Tetragonal YSc2As3 from first principles

This crystal was built from YSc2Sb3 (I4/mmm) by replacing Sb by As.

We optimised the atoms and lattice with plane-wave PBEsol in VASP, keeping the symmetry. For comparison we relaxed it with the machine-learned potential PET-OMAD-S and r2SCAN (VASP).

Computing times, on virtual CPUs of a shared Intel Xeon server
Method | k-points | One run
PBEsol (VASP) | 9×9×9 | 1.8 min on 1 CPU
r2SCAN (VASP) | 9×9×9 | 2.9 min on 2 CPUs
HSE06 (VASP) | 8×8×8 | 26 min on 16 CPUs
PET-OMAD-S | n/a | under 1 s on 1 CPU
One run is the wall time to compute the 6-atom cell from scratch, at fixed geometry with those k-points, plus any analysis of its bands, orbitals and charges, which differs between methods. HSE06 (VASP) takes its exact exchange from every second k-point along each axis.

The density of states is a broadened average over interpolated bands, and can be 20% or more from the value at the Fermi level itself.

The crystal is tetragonal (I4/mmm). Its primitive cell in extended XYZ format, in Å:
6
Lattice="0 -3.9245 0 -3.9245 0 0 1.9622 -1.9622 -8.2817" pbc="T T T"
Sc -1.962 -1.962 -2.764
Sc 0 -3.924 -5.518
Y 0 0 0
As -1.962 -1.962 0
As -1.962 -1.962 -5.452
As 0 -3.924 -2.83

Property | PBEsol | PET-OMAD-S | r2SCAN
Formation energy (eV/atom) | −1.436 | −1.446 | −1.655
Volume per atom (Å³) | 21.26 | 21.27 | 22.06
Bulk modulus (GPa) | 88 | 86 | 87
Density of states at E_F (states/eV per atom) | 0.13 | n/a | 0.09
Shear modulus (GPa) | 55 | 50 | 58
Debye temperature from elasticity (K) | 387 | 370 | 398
Highest phonon at Γ (cm⁻¹) | 240 | 233 | 229

It has no band gap in PBEsol, and the states at the Fermi level are mainly Sc d and As p. It has none in HSE06 either.

At 0 K, PBEsol finds no imaginary vibration at the zone centre.